Computed properties of CaMgSn2O6 (C2/m)

CaMgSn2O6 was modelled from CaSnO3 (Cmcm) by making a 2 + 2 superlattice of Ca and Mg (001) planes (on the ordered crystal's own axes).

HSE06: hybrid DFT (our DFT code), gave the structure
r2SCAN: meta-GGA DFT (our DFT code), relaxed for itself
SevenNet-0+D3(BJ): machine-learned potential, relaxed for itself

Computing times, on virtual CPUs of a shared AMD EPYC server
Method | k-points | One run
HSE06 (our DFT code) | 7×7×2 | 2.4 min on 4 CPUs
r2SCAN (our DFT code) | 7×7×2 | 2.6 min on 1 CPU
DD-RSH-CAM (our DFT code) | 4×4×1 | 2.6 min on 1 CPU
HSE06+BSE (VASP) | 7×7×2 | not given
SevenNet-0+D3(BJ) | n/a | under 1 s on 1 CPU
One run is the wall time to compute the 20-atom cell from scratch, at fixed geometry with those k-points, plus any analysis of its bands, orbitals and charges, which differs between methods. One run of DD-RSH-CAM (our DFT code) leaves out the run for its permittivity. The time of a method with +BSE in its name includes its semilocal bands and screening, but not the run whose gap it borrows.

A machine-learned potential finds that this structure, once disturbed, distorts and gains at least 23 meV per atom.

data_CaMgSn2O6
_symmetry_space_group_name_H-M 'C2/m'
_symmetry_Int_Tables_number 12
_cell_length_a 10.061
_cell_length_b 3.068
_cell_length_c 14.922
_cell_angle_alpha 90
_cell_angle_beta 90.79
_cell_angle_gamma 90
loop_
_atom_site_label
_atom_site_fract_x
_atom_site_fract_y
_atom_site_fract_z
O1 0.0994 0 0.3794
O2 0.0731 0 0.8723
O3 0.3687 0 0.4653
O4 0.6325 0 0.0288
O5 0.3721 0 0.284
O6 0.6369 0 0.2284
Mg1 0.2652 0 0.6233
Ca1 0.2581 0 0.1284
Sn1 0.0035 0 0.2556
Sn2 0 0 0.5
Sn3 0 0 0

Method | Band gap (eV) | Formation energy (eV/atom) | Volume per atom (Å³) | Harmonic-mean electron mass (m_e)
HSE06 | 3.96 | −2.105 | 11.51 | 0.316
r2SCAN | 2.94 | −2.303 | 11.53 | 0.316
SevenNet-0+D3(BJ) | n/a | −2.248 | 11.69 | n/a

In HSE06 the gap is indirect. The hybrid DD-RSH-CAM in our DFT code disagrees on the band gap, giving 5.45 eV. Excitons were added by the Bethe-Salpeter equation (HSE06+BSE, in VASP), on r2SCAN bands moved rigidly to the gap of HSE06. The equation's k-mesh and limited bands can put its refractive index 5% off, or 10% near the absorption edge. HSE06's gap is often 1 to 3 eV too narrow in a wide-gap crystal, and about 1 eV in a thin film, which puts the excitons too low by as much, and an index up to 15% too high. In HSE06+BSE, the mean refractive index at 589 nm is 2.00.

At 0 K, PBEsol in our DFT code finds it unstable against strain.